Relaxed structures: ScPb2TaO6

In ScPb2TaO6, every Pb atom was replaced by Ca, Cd or Sn. Each began in the structure of ScPb2TaO6, and the atoms and the lattice relaxed within its symmetry.

ScCa2TaO6 (P4/mmm), unstable to distortion according to a learned potential, relaxed in r2SCAN (VASP):
{"group": "P4/mmm", "cell": {"a": 4.0, "c": 8.085}, "sites": [["Ca", "2g", 0, 0, 0.2094], ["O", "2e", 0, 0.5, 0.5], ["O", "2f", 0, 0.5, 0], ["O", "2h", 0.5, 0.5, 0.2595], ["Sc", "1c", 0.5, 0.5, 0], ["Ta", "1d", 0.5, 0.5, 0.5]]}

ScCd2TaO6 (P4/mmm), unstable to distortion according to a learned potential, relaxed in PBEsol (GPAW):
{"group": "P4/mmm", "cell": {"a": 3.975, "c": 8.054}, "sites": [["Cd", "2g", 0, 0, 0.1991], ["O", "2e", 0, 0.5, 0.5], ["O", "2f", 0, 0.5, 0], ["O", "2h", 0.5, 0.5, 0.2567], ["Sc", "1c", 0.5, 0.5, 0], ["Ta", "1d", 0.5, 0.5, 0.5]]}

ScSn2TaO6 (P4/mmm), unstable to distortion according to a learned potential, relaxed in r2SCAN (VASP):
{"group": "P4/mmm", "cell": {"a": 4.039, "c": 8.163}, "sites": [["O", "2e", 0, 0.5, 0.5], ["O", "2f", 0, 0.5, 0], ["O", "2h", 0.5, 0.5, 0.259], ["Sc", "1c", 0.5, 0.5, 0], ["Sn", "2g", 0, 0, 0.2153], ["Ta", "1d", 0.5, 0.5, 0.5]]}

ScSn2TaO6 (P4/mmm), held on the lattice of ScPb2TaO6, relaxed in r2SCAN (VASP):
{"group": "P4/mmm", "cell": {"a": 4.056, "c": 8.197}, "sites": [["O", "2e", 0, 0.5, 0.5], ["O", "2f", 0, 0.5, 0], ["O", "2h", 0.5, 0.5, 0.2594], ["Sc", "1c", 0.5, 0.5, 0], ["Sn", "2g", 0, 0, 0.2151], ["Ta", "1d", 0.5, 0.5, 0.5]]}

ScSn2TaO6 (P4/mmm), held on the lattice of ScPb2TaO6, relaxed in PBEsol (GPAW):
{"group": "P4/mmm", "cell": {"a": 4.037, "c": 8.155}, "sites": [["O", "2e", 0, 0.5, 0.5], ["O", "2f", 0, 0.5, 0], ["O", "2h", 0.5, 0.5, 0.2581], ["Sc", "1c", 0.5, 0.5, 0], ["Sn", "2g", 0, 0, 0.2148], ["Ta", "1d", 0.5, 0.5, 0.5]]}
